Relaxed structures: CrSi

The crystal structure of CrSi was changed from P213 to zinc blende, CsCl type or wurtzite. The composition was held, and the atoms and the lattice relaxed within each structure's symmetry.

CrSi (F-43m), spin-polarized, unstable to distortion according to a learned potential, relaxed in PBE (Quantum ESPRESSO):
{"group": "F-43m", "cell": {"a": 5.474}, "sites": [["Cr", "4a", 0, 0, 0], ["Si", "4d", 0.25, 0.25, 0.75]]}

CrSi (Pm-3m), spin-polarized, relaxed in PBE (Quantum ESPRESSO):
{"group": "Pm-3m", "cell": {"a": 2.886}, "sites": [["Cr", "1a", 0, 0, 0], ["Si", "1b", 0.5, 0.5, 0.5]]}

CrSi (P63/mmc), spin-polarized, relaxed in PBE (Quantum ESPRESSO):
{"group": "P6_3/mmc", "cell": {"a": 4.153, "c": 4.66}, "sites": [["Cr", "2d", "1/3", "2/3", 0.75], ["Si", "2c", "1/3", "2/3", 0.25]]}
